Relaxed structures: ScZr4N4

In ScZr4N4, one N atom in 16 was replaced by C, O or P. All runs used one cell of 36 atoms, in which the atoms and the lattice relaxed.

ScZr4N4 (I4/m), relaxed in PBEsol:
{"group": "I4/m", "cell": {"a": 7.207, "c": 4.539}, "sites": [["N", "8h", 0.0995, 0.7014, 0], ["Sc", "2a", 0, 0, 0], ["Zr", "8h", 0.1104, 0.6878, 0.5]]}

ScZr4N4 (I4/m), relaxed in HSE06:
{"group": "I4/m", "cell": {"a": 7.234, "c": 4.55}, "sites": [["N", "8h", 0.0992, 0.7019, 0], ["Sc", "2a", 0, 0, 0], ["Zr", "8h", 0.111, 0.6868, 0.5]]}

C substituting for N in ScZr4N4 (I4/m), 1 in 16, relaxed in r2SCAN:
36
Lattice="-7.2794 -0.0017 4.5783 0.0017 7.2812 -4.5783 -0.0017 -7.2812 -4.5783" pbc="T T T"
Zr -0.806 -2.277 -6.868
Zr -2.277 0.812 -6.857
Zr -1.367 -4.453 -4.578
N -0.727 -2.189 -4.578
Zr -2.837 -1.374 -4.578
N -5.112 -0.721 -4.578
C -2.177 0.72 -4.578
Zr -4.454 1.36 -4.578
Zr -1.355 2.833 -4.578
N -0.715 5.123 -4.578
N -4.367 -5.816 -2.294
N -1.468 -4.355 -2.296
Sc -3.643 -3.643 -2.279
N -5.812 -2.921 -2.291
Zr -0.806 -2.277 -2.289
N -2.917 -1.474 -2.284
Zr -5.005 -0.813 -2.289
Zr -2.277 0.812 -2.3
N -4.365 1.465 -2.284
Zr -6.47 2.279 -2.289
N -1.466 2.926 -2.282
Sc -3.642 3.638 -2.299
N -5.811 4.36 -2.288
N -2.916 5.808 -2.294
N -6.572 -5.103 0
Zr -5.912 -2.835 0
Zr -2.828 -1.364 0
N -5.098 -0.725 0
Sc -7.266 -0.009 0
Sc -0.006 0.007 0
N -2.174 0.716 0
Zr -4.447 1.362 0
N -6.544 2.179 0
Zr -5.913 4.454 0
Zr -5.005 -0.813 2.289
Zr -6.47 2.279 2.289

C substituting for N in ScZr4N4 (I4/m), 1 in 16, relaxed in PBEsol:
36
Lattice="-7.221 -0.0015 4.5461 0.0015 7.222 -4.5461 -0.0015 -7.222 -4.5461" pbc="T T T"
Zr -0.799 -2.258 -6.819
Zr -2.258 0.803 -6.813
Zr -1.356 -4.414 -4.546
N -0.72 -2.167 -4.546
Zr -2.817 -1.368 -4.546
N -5.07 -0.717 -4.546
C -2.159 0.714 -4.546
Zr -4.418 1.351 -4.546
Zr -1.345 2.817 -4.546
N -0.71 5.081 -4.546
N -4.332 -5.769 -2.277
N -1.457 -4.323 -2.278
Sc -3.614 -3.614 -2.264
N -5.766 -2.896 -2.274
Zr -0.799 -2.258 -2.273
N -2.893 -1.46 -2.269
Zr -4.964 -0.804 -2.273
Zr -2.258 0.803 -2.279
N -4.33 1.453 -2.27
Zr -6.421 2.259 -2.272
N -1.455 2.899 -2.268
Sc -3.612 3.608 -2.282
N -5.764 4.326 -2.272
N -2.891 5.762 -2.277
N -6.516 -5.061 0
Zr -5.865 -2.814 0
Zr -2.807 -1.353 0
N -5.058 -0.721 0
Sc -7.207 -0.008 0
Sc -0.005 0.006 0
N -2.156 0.712 0
Zr -4.411 1.352 0
N -6.494 2.16 0
Zr -5.865 4.415 0
Zr -4.964 -0.804 2.273
Zr -6.421 2.259 2.272

C substituting for N in ScZr4N4 (I4/m), 1 in 16, relaxed in HSE06:
36
Lattice="-7.2479 -0.0015 4.5571 0.0015 7.2513 -4.5571 -0.0015 -7.2513 -4.5571" pbc="T T T"
Zr -0.806 -2.274 -6.836
Zr -2.273 0.81 -6.825
Zr -1.353 -4.436 -4.557
N -0.722 -2.175 -4.557
Zr -2.822 -1.363 -4.557
N -5.093 -0.717 -4.557
C -2.165 0.718 -4.557
Zr -4.437 1.348 -4.557
Zr -1.342 2.821 -4.557
N -0.71 5.107 -4.557
N -4.346 -5.787 -2.284
N -1.465 -4.337 -2.286
Sc -3.627 -3.628 -2.267
N -5.783 -2.91 -2.28
Zr -0.806 -2.274 -2.278
N -2.907 -1.472 -2.274
Zr -4.976 -0.812 -2.278
Zr -2.273 0.81 -2.289
N -4.344 1.464 -2.273
Zr -6.439 2.277 -2.278
N -1.464 2.914 -2.272
Sc -3.625 3.623 -2.29
N -5.781 4.341 -2.277
N -2.905 5.779 -2.283
N -6.544 -5.087 0
Zr -5.894 -2.821 0
Zr -2.813 -1.353 0
N -5.081 -0.721 0
Sc -7.237 -0.008 0
Sc -0.006 0.007 0
N -2.161 0.713 0
Zr -4.43 1.348 0
N -6.517 2.165 0
Zr -5.895 4.439 0
Zr -4.976 -0.812 2.278
Zr -6.439 2.277 2.278

O substituting for N in ScZr4N4 (I4/m), 1 in 16, relaxed in r2SCAN:
36
Lattice="-7.2633 -0.0011 4.5715 0.0011 7.2559 -4.5715 -0.0011 -7.2559 -4.5715" pbc="T T T"
Zr -0.809 -2.259 -6.852
Zr -2.265 0.793 -6.921
Zr -1.365 -4.41 -4.572
N -0.713 -2.148 -4.572
Zr -2.85 -1.424 -4.572
N -5.094 -0.726 -4.572
O -2.162 0.724 -4.572
Zr -4.459 1.369 -4.572
Zr -1.35 2.887 -4.572
N -0.723 5.083 -4.572
N -4.352 -5.794 -2.275
N -1.461 -4.366 -2.27
Sc -3.627 -3.627 -2.289
N -5.806 -2.904 -2.28
Zr -0.809 -2.259 -2.291
N -2.909 -1.451 -2.285
Zr -4.995 -0.8 -2.294
N -4.351 1.462 -2.296
Zr -6.463 2.26 -2.284
N -1.46 2.89 -2.302
Sc -3.626 3.629 -2.282
N -5.805 4.352 -2.291
N -2.908 5.804 -2.286
Zr -2.265 0.793 -2.222
N -6.527 -5.094 0
Zr -5.901 -2.825 0
Zr -2.84 -1.371 0
N -5.1 -0.723 0
Sc -7.25 -0.006 0
N -2.172 0.732 0
Zr -4.432 1.367 0
N -6.554 2.16 0
Zr -5.889 4.418 0
Sc -7.257 7.24 0
Zr -4.995 -0.8 2.294
Zr -6.463 2.26 2.284

O substituting for N in ScZr4N4 (I4/m), 1 in 16, relaxed in PBEsol:
36
Lattice="-7.2063 -0.0019 4.5384 0.0019 7.1984 -4.5384 -0.0019 -7.1984 -4.5384" pbc="T T T"
Zr -2.248 0.786 -6.862
Zr -0.799 -2.242 -6.803
Zr -1.353 -4.378 -4.538
N -0.712 -2.135 -4.538
Zr -2.825 -1.397 -4.538
N -5.056 -0.724 -4.538
O -2.142 0.721 -4.538
Zr -4.419 1.357 -4.538
Zr -1.34 2.856 -4.538
N -0.719 5.043 -4.538
N -4.321 -5.747 -2.263
N -1.452 -4.328 -2.258
Sc -3.6 -3.599 -2.272
N -5.759 -2.882 -2.266
Zr -0.799 -2.242 -2.273
N -2.886 -1.445 -2.268
Zr -4.956 -0.792 -2.276
N -4.319 1.451 -2.276
Zr -6.414 2.242 -2.268
N -1.45 2.87 -2.28
Sc -3.598 3.599 -2.266
N -5.757 4.317 -2.273
N -2.884 5.753 -2.27
Zr -2.248 0.786 -2.215
N -6.477 -5.057 0
Zr -5.855 -2.805 0
Zr -2.818 -1.36 0
N -5.059 -0.719 0
Sc -7.193 -0.007 0
N -2.155 0.725 0
Zr -4.396 1.355 0
N -6.496 2.143 0
Zr -5.845 4.383 0
Sc -7.2 7.183 0
Zr -4.956 -0.792 2.276
Zr -6.414 2.242 2.268

O substituting for N in ScZr4N4 (I4/m), 1 in 16, relaxed in HSE06:
36
Lattice="-7.2332 -0.0018 4.5495 0.0018 7.224 -4.5495 -0.0018 -7.224 -4.5495" pbc="T T T"
Zr -2.263 0.789 -6.89
Zr -0.809 -2.255 -6.819
Zr -1.354 -4.391 -4.55
N -0.707 -2.134 -4.55
Zr -2.833 -1.408 -4.55
N -5.078 -0.725 -4.55
O -2.147 0.723 -4.55
Zr -4.444 1.354 -4.55
Zr -1.335 2.877 -4.55
N -0.719 5.065 -4.55
N -4.333 -5.764 -2.264
N -1.459 -4.349 -2.257
Sc -3.611 -3.612 -2.279
N -5.778 -2.891 -2.269
Zr -0.809 -2.255 -2.28
N -2.899 -1.451 -2.273
Zr -4.967 -0.799 -2.286
N -4.331 1.46 -2.285
Zr -6.434 2.256 -2.275
N -1.457 2.875 -2.292
Sc -3.609 3.612 -2.271
N -5.776 4.333 -2.281
N -2.897 5.773 -2.277
Zr -2.263 0.789 -2.209
N -6.502 -5.077 0
Zr -5.884 -2.813 0
Zr -2.825 -1.358 0
N -5.083 -0.721 0
Sc -7.217 -0.008 0
N -2.162 0.731 0
Zr -4.415 1.355 0
N -6.529 2.146 0
Zr -5.871 4.399 0
Sc -7.228 7.206 0
Zr -4.967 -0.799 2.286
Zr -6.434 2.256 2.275

P substituting for N in ScZr4N4 (I4/m), 1 in 16, relaxed in r2SCAN:
36
Lattice="-7.3437 -0.0135 4.6197 0.0135 7.3207 -4.6197 -0.0135 -7.3207 -4.6197" pbc="T T T"
Zr -2.332 0.84 -7.055
Zr -0.824 -2.276 -6.915
Zr -1.386 -4.46 -4.62
N -0.729 -2.231 -4.62
Zr -2.944 -1.561 -4.62
N -5.185 -0.749 -4.62
P -2.153 0.707 -4.62
Zr -4.581 1.345 -4.62
Zr -1.288 2.985 -4.62
N -0.701 5.187 -4.62
N -4.441 -5.851 -2.32
N -1.477 -4.36 -2.322
Sc -3.685 -3.671 -2.272
N -5.874 -2.949 -2.297
Zr -0.824 -2.276 -2.324
N -2.95 -1.501 -2.279
Zr -5.045 -0.844 -2.318
N -4.428 1.47 -2.299
Zr -6.519 2.288 -2.307
N -1.463 2.961 -2.297
Sc -3.672 3.649 -2.347
N -5.861 4.372 -2.322
N -2.937 5.819 -2.34
Zr -2.332 0.84 -2.185
N -6.657 -5.124 0
Zr -5.98 -2.873 0
Zr -2.86 -1.376 0
N -5.104 -0.755 0
Sc -7.193 -0.066 0
Sc -0.008 -0.005 0
N -2.185 0.723 0
Zr -4.487 1.378 0
N -6.574 2.208 0
Zr -5.942 4.47 0
Zr -5.045 -0.844 2.318
Zr -6.519 2.288 2.307

P substituting for N in ScZr4N4 (I4/m), 1 in 16, relaxed in PBEsol:
36
Lattice="-7.2849 -0.0128 4.5854 0.0128 7.262 -4.5854 -0.0128 -7.262 -4.5854" pbc="T T T"
Zr -2.312 0.83 -7.004
Zr -0.815 -2.257 -6.864
Zr -1.373 -4.423 -4.585
N -0.724 -2.207 -4.585
Zr -2.917 -1.549 -4.585
N -5.138 -0.747 -4.585
P -2.133 0.701 -4.585
Zr -4.546 1.337 -4.585
Zr -1.279 2.965 -4.585
N -0.695 5.148 -4.585
N -4.405 -5.805 -2.302
N -1.47 -4.328 -2.304
Sc -3.656 -3.645 -2.253
N -5.826 -2.922 -2.283
Zr -0.815 -2.257 -2.307
N -2.925 -1.488 -2.268
Zr -5.002 -0.833 -2.301
N -4.392 1.457 -2.284
Zr -6.472 2.27 -2.289
N -1.457 2.934 -2.281
Sc -3.643 3.617 -2.332
N -5.813 4.34 -2.302
N -2.912 5.774 -2.318
Zr -2.312 0.83 -2.167
N -6.602 -5.083 0
Zr -5.931 -2.85 0
Zr -2.837 -1.364 0
N -5.064 -0.75 0
Sc -7.133 -0.065 0
Sc -0.006 -0.003 0
N -2.169 0.721 0
Zr -4.453 1.366 0
N -6.524 2.187 0
Zr -5.899 4.432 0
Zr -5.002 -0.833 2.301
Zr -6.472 2.27 2.289

P substituting for N in ScZr4N4 (I4/m), 1 in 16, relaxed in HSE06:
36
Lattice="-7.3133 -0.0142 4.5979 0.0143 7.2891 -4.5979 -0.0143 -7.2891 -4.5979" pbc="T T T"
Zr -2.329 0.838 -7.022
Zr -0.822 -2.273 -6.883
Zr -1.375 -4.446 -4.598
N -0.726 -2.219 -4.598
Zr -2.928 -1.545 -4.598
N -5.165 -0.745 -4.598
P -2.143 0.707 -4.598
Zr -4.561 1.332 -4.598
Zr -1.276 2.968 -4.598
N -0.699 5.168 -4.598
N -4.424 -5.821 -2.31
N -1.475 -4.338 -2.313
Sc -3.67 -3.657 -2.26
N -5.846 -2.939 -2.286
Zr -0.822 -2.273 -2.313
N -2.939 -1.501 -2.268
Zr -5.018 -0.845 -2.31
N -4.409 1.468 -2.288
Zr -6.49 2.284 -2.297
N -1.461 2.951 -2.285
Sc -3.655 3.632 -2.338
N -5.832 4.35 -2.311
N -2.925 5.788 -2.33
Zr -2.329 0.838 -2.174
N -6.63 -5.107 0
Zr -5.963 -2.859 0
Zr -2.847 -1.364 0
N -5.089 -0.749 0
Sc -7.166 -0.064 0
Sc -0.008 -0.005 0
N -2.173 0.719 0
Zr -4.468 1.363 0
N -6.546 2.194 0
Zr -5.925 4.456 0
Zr -5.018 -0.845 2.31
Zr -6.49 2.284 2.297
